Relaxed structures: Co2HfSi2

In Co2HfSi2, one Co atom in 10 was replaced by Ni or Ru. All runs used one cell of 25 atoms, in which the atoms and the lattice relaxed.

Ni substituting for Co in Co2HfSi2 (I4/mmm), 1 in 10, relaxed in PBEsol (VASP):
{"group": "I-4", "cell": {"a": 8.244, "c": 9.55}, "sites": [["Co", "2d", 0, 0.5, 0.75], ["Co", "8g", 0.0997, 0.2009, 0.2507], ["Co", "8g", 0.1001, 0.1999, 0.7496], ["Hf", "2a", 0, 0, 0], ["Hf", "8g", 0.1001, 0.7004, 0.5011], ["Ni", "2c", 0, 0.5, 0.25], ["Si", "4e", 0, 0, 0.3786], ["Si", "8g", 0.1, 0.7002, 0.8782], ["Si", "8g", 0.1004, 0.7018, 0.1197]]}

Ru substituting for Co in Co2HfSi2 (I4/mmm), 1 in 10, relaxed in PBEsol (VASP):
{"group": "I-4", "cell": {"a": 8.323, "c": 9.518}, "sites": [["Co", "2d", 0, 0.5, 0.75], ["Co", "8g", 0.0993, 0.2012, 0.7479], ["Co", "8g", 0.1013, 0.1962, 0.2507], ["Hf", "2a", 0, 0, 0], ["Hf", "8g", 0.099, 0.6993, 0.5003], ["Ru", "2c", 0, 0.5, 0.25], ["Si", "4e", 0, 0, 0.3787], ["Si", "8g", 0.0991, 0.7004, 0.8775], ["Si", "8g", 0.1031, 0.7073, 0.1206]]}
